Relaxed structures: Ca2Ir4Ga3Sn

One point defect at a time was put into Ca2Ir4Ga3Sn: Ga vacancy (5-fold site); Ir vacancy (site 1 of 3); Ga interstitial. The perfect cell has 30 atoms. Its lattice was held, and the atoms relaxed.

Ca2Ir4Ga3Sn (P-4m2), relaxed in r2SCAN:
{"group": "P-4m2", "cell": {"a": 4.284, "c": 10.345}, "sites": [["Ca", "2g", 0, 0.5, 0.7723], ["Ga", "1c", 0.5, 0.5, 0.5], ["Ga", "2g", 0, 0.5, 0.1215], ["Ir", "1a", 0, 0, 0], ["Ir", "1b", 0.5, 0.5, 0], ["Ir", "2g", 0, 0.5, 0.3611], ["Sn", "1d", 0, 0, 0.5]]}

Ca2Ir4Ga3Sn (P-4m2), relaxed in PBEsol:
{"group": "P-4m2", "cell": {"a": 4.243, "c": 10.4}, "sites": [["Ca", "2g", 0, 0.5, 0.7723], ["Ga", "1c", 0.5, 0.5, 0.5], ["Ga", "2g", 0, 0.5, 0.1231], ["Ir", "1a", 0, 0, 0], ["Ir", "1b", 0.5, 0.5, 0], ["Ir", "2g", 0, 0.5, 0.36], ["Sn", "1d", 0, 0, 0.5]]}

A neutral Ga vacancy (5-fold site) in Ca2Ir4Ga3Sn (P-4m2), 30-atom cell, relaxed in r2SCAN:
29
Lattice="4.2843 4.2843 0 -8.5686 4.2843 0 0 0 10.3454" pbc="T T T"
Ga -6.456 4.315 1.215
Ga -2.112 4.253 1.215
Ga 2.142 4.284 1.189
Ca 0.024 6.39 2.24
Ca -4.309 6.463 2.24
Ca 0 2.142 2.337
Ir -1.967 4.196 3.781
Ir 2.142 4.284 3.826
Ir -6.601 4.372 3.781
Sn -4.284 4.284 5.038
Ga -2.142 6.426 4.988
Ga -2.36 2.094 5.082
Ga -6.209 6.475 5.082
Sn -0.013 0.396 5.578
Sn 0.013 3.888 5.578
Ir -0.11 6.376 6.528
Ir -4.175 6.477 6.528
Ca -6.314 4.28 7.92
Ca -2.255 4.289 7.92
Ca 2.142 4.284 7.926
Ir 0 2.142 8.031
Ga 0.045 6.351 9.082
Ga -4.329 6.502 9.082
Ir 0.003 0.245 10.097
Ir -1.935 2.146 10.099
Ir 1.935 2.138 10.099
Ir -0.003 4.04 10.097
Ir -4.284 4.284 10.284
Ir -2.142 6.426 10.283

A neutral Ga vacancy (5-fold site) in Ca2Ir4Ga3Sn (P-4m2), 30-atom cell, relaxed in PBEsol:
29
Lattice="4.243 4.243 0 -8.4861 4.243 0 0 0 10.3998" pbc="T T T"
Ga -2.089 4.212 1.24
Ga 2.122 4.243 1.209
Ga -6.397 4.274 1.24
Ca 0.021 6.335 2.256
Ca -4.264 6.395 2.256
Ca 0 2.122 2.35
Ir -1.934 4.148 3.789
Ir 2.122 4.243 3.826
Ir -6.552 4.338 3.789
Ga -2.122 6.365 5.006
Ga -2.338 2.068 5.124
Sn -4.243 4.243 5.058
Ga -6.148 6.418 5.124
Sn -0.012 0.396 5.612
Sn 0.012 3.847 5.612
Ir -0.119 6.32 6.573
Ir -4.124 6.409 6.573
Ca -6.25 4.239 7.953
Ca -2.236 4.247 7.953
Ca 2.122 4.243 7.958
Ir 0 2.122 8.113
Ga 0.04 6.292 9.108
Ga -4.283 6.437 9.108
Ir 0.004 0.244 10.14
Ir -1.914 2.127 10.146
Ir 1.914 2.116 10.146
Ir -0.004 3.999 10.14
Ir -4.243 4.243 10.339
Ir -2.122 6.365 10.338

A neutral Ir vacancy (site 1 of 3) in Ca2Ir4Ga3Sn (P-4m2), 30-atom cell, relaxed in r2SCAN:
{"group": "C222", "cell": {"a": 6.059, "b": 18.177, "c": 10.345}, "sites": [["Ca", "4k", 0.25, 0.25, 0.7673], ["Ca", "8l", 0.2436, 0.4157, 0.2287], ["Ga", "2c", 0, 0.5, 0.5], ["Ga", "4h", 0, 0.1656, 0.5], ["Ga", "4k", 0.25, 0.25, 0.1255], ["Ga", "8l", 0.2399, 0.0824, 0.8861], ["Ir", "2b", 0, 0.5, 0], ["Ir", "4g", 0, 0.1694, 0], ["Ir", "4g", 0, 0.3343, 0], ["Ir", "4k", 0.25, 0.25, 0.3644], ["Ir", "8l", 0.2466, 0.0817, 0.6443], ["Sn", "2d", 0, 0, 0.5], ["Sn", "4h", 0, 0.3364, 0.5]]}

A neutral Ir vacancy (site 1 of 3) in Ca2Ir4Ga3Sn (P-4m2), 30-atom cell, relaxed in PBEsol:
{"group": "C222", "cell": {"a": 6.001, "b": 18.002, "c": 10.4}, "sites": [["Ca", "4k", 0.25, 0.25, 0.7676], ["Ca", "8l", 0.241, 0.4154, 0.2292], ["Ga", "2c", 0, 0.5, 0.5], ["Ga", "4h", 0, 0.1657, 0.5], ["Ga", "4k", 0.25, 0.25, 0.1271], ["Ga", "8l", 0.2363, 0.0815, 0.8857], ["Ir", "2b", 0, 0.5, 0], ["Ir", "4g", 0, 0.17, 0], ["Ir", "4g", 0, 0.3348, 0], ["Ir", "4k", 0.25, 0.25, 0.3636], ["Ir", "8l", 0.2462, 0.0816, 0.6457], ["Sn", "2d", 0, 0, 0.5], ["Sn", "4h", 0, 0.3366, 0.5]]}

A neutral Ga interstitial in Ca2Ir4Ga3Sn (P-4m2), 30-atom cell, relaxed in r2SCAN:
31
Lattice="4.2843 4.2843 0 -8.5686 4.2843 0 0 0 10.3454" pbc="T T T"
Ir -2.171 2.145 0.046
Ir -2.113 6.424 0.046
Ir -4.289 4.24 0.053
Ir 0.005 4.329 0.053
Ga -6.456 4.305 1.248
Ga 2.171 4.263 1.248
Ga -2.142 4.284 1.269
Ca -0.005 2.132 2.344
Ca -4.279 6.437 2.344
Ca -4.284 2.142 2.404
Ir -6.429 4.244 3.705
Ir -2.142 4.284 3.706
Ir 2.145 4.324 3.705
Ga 2.142 2.142 4.94
Ga -2.121 2.176 5.121
Sn -4.285 4.272 5.146
Sn 0.001 4.297 5.146
Ga -2.163 6.392 5.121
Sn 0 0 5.177
Ir -4.284 2.142 6.598
Ir 0.053 2.172 6.604
Ir -4.337 6.396 6.604
Ga 2.142 2.142 7.795
Ca -6.44 3.711 7.911
Ca 2.156 4.857 7.911
Ca -2.142 4.284 7.968
Ga -4.284 2.142 9.098
Ga -0.058 2.217 9.151
Ga -4.226 6.352 9.151
Ir 0 0 10.312
Ir 2.142 2.142 10.284

A neutral Ga interstitial in Ca2Ir4Ga3Sn (P-4m2), 30-atom cell, relaxed in PBEsol:
31
Lattice="4.243 4.243 0 -8.4861 4.243 0 0 0 10.3998" pbc="T T T"
Ir -2.156 2.122 0.045
Ir -2.087 6.364 0.045
Ir -4.25 4.193 0.054
Ir 0.007 4.293 0.054
Ga -2.122 4.243 1.288
Ga 2.155 4.219 1.27
Ga -6.398 4.267 1.27
Ca -4.243 2.122 2.418
Ca -0.003 2.116 2.354
Ca -4.24 6.37 2.354
Ir -6.381 4.203 3.716
Ir -2.122 4.243 3.714
Ir 2.138 4.283 3.716
Ga 2.122 2.122 4.982
Sn 0 0 5.224
Ga -2.101 2.155 5.152
Sn -4.25 4.225 5.161
Sn 0.007 4.261 5.161
Ga -2.142 6.331 5.152
Ir -4.243 2.122 6.639
Ir 0.04 2.166 6.648
Ir -4.283 6.32 6.648
Ga 2.122 2.122 7.844
Ca -6.379 3.674 7.953
Ca -2.122 4.243 8.005
Ca 2.136 4.812 7.953
Ga -4.243 2.122 9.122
Ga -0.064 2.202 9.185
Ga -4.179 6.284 9.185
Ir 2.122 2.122 10.337
Ir 0 0 10.357
